CeMnCuGe2 (I-4m2)

CeMnCuGe2 was built from CeFe2Ge2 (I4/mmm) by replacing 50% of the Fe by Mn in an ordered pattern, then replacing Fe by Cu.

Method
PBEsol: plane-wave DFT (VASP), gave the structure
r2SCAN+SOC: meta-GGA DFT (VASP), at the PBEsol geometry
MACE-MPA-0: machine-learned potential, relaxed for itself

Computing times, on virtual CPUs of a shared Intel Xeon server
Method | k-points | One run
PBEsol (VASP) | 9×9×9 | 77 s on 12 CPUs
r2SCAN+SOC (VASP) | 9×9×9 | 32 min on 16 CPUs
r2SCAN (VASP) | 9×9×9 | 7.5 min on 16 CPUs
TM (VASP) | 9×9×9 | 4.3 min on 16 CPUs
MS-PBEl (VASP) | 9×9×9 | 3 min on 16 CPUs
MACE-MPA-0 | n/a | under 1 s on 1 CPU
One run is the wall time to compute the 5-atom cell from scratch, at fixed geometry with those k-points, plus any analysis of its bands, orbitals and charges, which differs between methods.

The formation energy's elemental references include antiferromagnetic fcc Mn. The density of states is a broadened average over interpolated bands, and can be 20% or more from the value at the Fermi level itself. The spins were started parallel, and another order may lie lower. A review of the runs doubts the density of states from PBEsol (VASP), r2SCAN (VASP) and MS-PBEl (VASP), as the average over energy may be far from the value at the Fermi level itself, and can even change the other way.

Properties
Property | Method and value
Formation energy (eV/atom) | PBEsol gives −0.437, MACE-MPA-0 gives −0.465
Spin moment per atom (μB) | PBEsol gives 0.73, r2SCAN+SOC gives 0.93
Volume per atom (Å³) | PBEsol gives 17.16, MACE-MPA-0 gives 18.11
Bulk modulus (GPa) | MACE-MPA-0 gives 85
Density of states at E_F (states/eV per atom) | PBEsol gives 1.89, r2SCAN+SOC gives 0.53

It has no band gap in PBEsol, and the states at the Fermi level are mainly Ce f. The hybrid HSE06 in the program VASP has no result, as it failed a test of convergence.

Stability
At 0 K, MACE-MPA-0 finds no imaginary vibration in a supercell of 40 atoms.

Structure
data_CeMnCuGe2
_symmetry_space_group_name_H-M 'I-4m2'
_symmetry_Int_Tables_number 119
_cell_length_a 4.064
_cell_length_b 4.064
_cell_length_c 10.389
_cell_angle_alpha 90
_cell_angle_beta 90
_cell_angle_gamma 90
loop_
_atom_site_label
_atom_site_fract_x
_atom_site_fract_y
_atom_site_fract_z
Mn1 0 0.5 0.25
Cu1 0.5 0 0.25
Ge1 0 0 0.3789
Ce1 0 0 0